Relaxed structures: Li9Ge4

Shear strain was applied to Li9Ge4 between [1-100] and [11-20]. The strain is the decrease of the right angle between them, in hundredths of a radian. Only the atoms relaxed in the strained cells.

Li9Ge4 (P63/mmc), +1.12% shear strain between [1-100] and [11-20], relaxed in PBE (GPAW):
{"group": "P2_1/m", "cell": {"a": 4.45, "b": 23.808, "c": 4.472, "beta": 119.52}, "sites": [["Ge", "4f", 0, 0.5544, 0.9983], ["Ge", "4f", 0.3334, 0.6992, 0.6585], ["Li", "2e", 0.3332, 0.25, 0.6749], ["Li", "4f", 0.0001, 0.6761, 0.9939], ["Li", "4f", 0.3332, 0.1319, 0.6717], ["Li", "4f", 0.3333, 0.0171, 0.6681], ["Li", "4f", 0.3334, 0.5931, 0.6641]]}

Li9Ge4 (P63/mmc), +2.25% shear strain between [1-100] and [11-20], relaxed in PBE (GPAW):
{"group": "P2_1/m", "cell": {"a": 4.428, "b": 23.808, "c": 4.472, "beta": 119.03}, "sites": [["Ge", "4f", 0.0001, 0.5544, 0.9975], ["Ge", "4f", 0.3335, 0.6992, 0.6547], ["Li", "2e", 0.3331, 0.25, 0.6787], ["Li", "4f", 0.0002, 0.6761, 0.9917], ["Li", "4f", 0.333, 0.1319, 0.6734], ["Li", "4f", 0.3334, 0.0171, 0.6689], ["Li", "4f", 0.3335, 0.5931, 0.6635]]}

Li9Ge4 (P63/mmc), +3.38% shear strain between [1-100] and [11-20], relaxed in PBE (GPAW):
{"group": "P2_1/m", "cell": {"a": 4.407, "b": 23.808, "c": 4.473, "beta": 118.54}, "sites": [["Ge", "4f", 0.0001, 0.5544, 0.9968], ["Ge", "4f", 0.3337, 0.6992, 0.651], ["Li", "2e", 0.3329, 0.25, 0.6824], ["Li", "4f", 0.0004, 0.6762, 0.9896], ["Li", "4f", 0.3327, 0.1319, 0.6751], ["Li", "4f", 0.3334, 0.017, 0.6697], ["Li", "4f", 0.3338, 0.5931, 0.663]]}
